Relaxed structures: KTaO3

In KTaO3, one Ta atom in 8 was replaced by Ru or W. All runs used one cell of 40 atoms, in which the atoms and the lattice relaxed.

KTaO3 (Pm-3m), relaxed in r2SCAN+D3(BJ):
{"group": "Pm-3m", "cell": {"a": 3.981}, "sites": [["K", "1a", 0, 0, 0], ["O", "3c", 0, 0.5, 0.5], ["Ta", "1b", 0.5, 0.5, 0.5]]}

KTaO3 (Pm-3m), relaxed in HSE12:
{"group": "Pm-3m", "cell": {"a": 3.978}, "sites": [["K", "1a", 0, 0, 0], ["O", "3c", 0, 0.5, 0.5], ["Ta", "1b", 0.5, 0.5, 0.5]]}

Ru substituting for Ta in KTaO3 (Pm-3m), 1 in 8, spin-polarized, relaxed in r2SCAN:
{"group": "Pm-3m", "cell": {"a": 7.957}, "sites": [["K", "8g", 0.2481, 0.2481, 0.2481], ["O", "6e", 0, 0, 0.2479], ["O", "6f", 0.2498, 0.5, 0.5], ["O", "12h", 0, 0.2498, 0.5], ["Ru", "1a", 0, 0, 0], ["Ta", "1b", 0.5, 0.5, 0.5], ["Ta", "3c", 0, 0.5, 0.5], ["Ta", "3d", 0, 0, 0.5]]}

Ru substituting for Ta in KTaO3 (Pm-3m), 1 in 8, spin-polarized, relaxed in PBEsol:
{"group": "Pm-3m", "cell": {"a": 7.944}, "sites": [["K", "8g", 0.248, 0.248, 0.248], ["O", "6e", 0, 0, 0.2476], ["O", "6f", 0.2498, 0.5, 0.5], ["O", "12h", 0, 0.2498, 0.5], ["Ru", "1a", 0, 0, 0], ["Ta", "1b", 0.5, 0.5, 0.5], ["Ta", "3c", 0, 0.5, 0.5], ["Ta", "3d", 0, 0, 0.5]]}

Ru substituting for Ta in KTaO3 (Pm-3m), 1 in 8, spin-polarized, relaxed in r2SCAN+D3(BJ):
{"group": "Pm-3m", "cell": {"a": 7.938}, "sites": [["K", "8g", 0.2481, 0.2481, 0.2481], ["O", "6e", 0, 0, 0.2478], ["O", "6f", 0.2498, 0.5, 0.5], ["O", "12h", 0, 0.2498, 0.5], ["Ru", "1a", 0, 0, 0], ["Ta", "1b", 0.5, 0.5, 0.5], ["Ta", "3c", 0, 0.5, 0.5], ["Ta", "3d", 0, 0, 0.5]]}

Ru substituting for Ta in KTaO3 (Pm-3m), 1 in 8, spin-polarized, relaxed in HSE06:
{"group": "Pm-3m", "cell": {"a": 7.944}, "sites": [["K", "8g", 0.248, 0.248, 0.248], ["O", "6e", 0, 0, 0.2471], ["O", "6f", 0.2498, 0.5, 0.5], ["O", "12h", 0, 0.2497, 0.5], ["Ru", "1a", 0, 0, 0], ["Ta", "1b", 0.5, 0.5, 0.5], ["Ta", "3c", 0, 0.5, 0.5], ["Ta", "3d", 0, 0, 0.5]]}

Ru substituting for Ta in KTaO3 (Pm-3m), 1 in 8, spin-polarized, relaxed in HSE12:
{"group": "Pm-3m", "cell": {"a": 7.928}, "sites": [["K", "8g", 0.248, 0.248, 0.248], ["O", "6e", 0, 0, 0.2469], ["O", "6f", 0.2498, 0.5, 0.5], ["O", "12h", 0, 0.2497, 0.5], ["Ru", "1a", 0, 0, 0], ["Ta", "1b", 0.5, 0.5, 0.5], ["Ta", "3c", 0, 0.5, 0.5], ["Ta", "3d", 0, 0, 0.5]]}

W substituting for Ta in KTaO3 (Pm-3m), 1 in 8, spin-polarized, relaxed in r2SCAN:
{"group": "Pm-3m", "cell": {"a": 7.964}, "sites": [["K", "8g", 0.2507, 0.2507, 0.2507], ["O", "6e", 0, 0, 0.2444], ["O", "6f", 0.2496, 0.5, 0.5], ["O", "12h", 0, 0.249, 0.5], ["Ta", "1b", 0.5, 0.5, 0.5], ["Ta", "3c", 0, 0.5, 0.5], ["Ta", "3d", 0, 0, 0.5], ["W", "1a", 0, 0, 0]]}

W substituting for Ta in KTaO3 (Pm-3m), 1 in 8, spin-polarized, relaxed in PBEsol:
{"group": "Pm-3m", "cell": {"a": 7.954}, "sites": [["K", "8g", 0.2509, 0.2509, 0.2509], ["O", "6e", 0, 0, 0.2444], ["O", "6f", 0.2496, 0.5, 0.5], ["O", "12h", 0, 0.2491, 0.5], ["Ta", "1b", 0.5, 0.5, 0.5], ["Ta", "3c", 0, 0.5, 0.5], ["Ta", "3d", 0, 0, 0.5], ["W", "1a", 0, 0, 0]]}

W substituting for Ta in KTaO3 (Pm-3m), 1 in 8, spin-polarized, relaxed in r2SCAN+D3(BJ):
{"group": "Pm-3m", "cell": {"a": 7.946}, "sites": [["K", "8g", 0.2507, 0.2507, 0.2507], ["O", "6e", 0, 0, 0.2444], ["O", "6f", 0.2496, 0.5, 0.5], ["O", "12h", 0, 0.2491, 0.5], ["Ta", "1b", 0.5, 0.5, 0.5], ["Ta", "3c", 0, 0.5, 0.5], ["Ta", "3d", 0, 0, 0.5], ["W", "1a", 0, 0, 0]]}
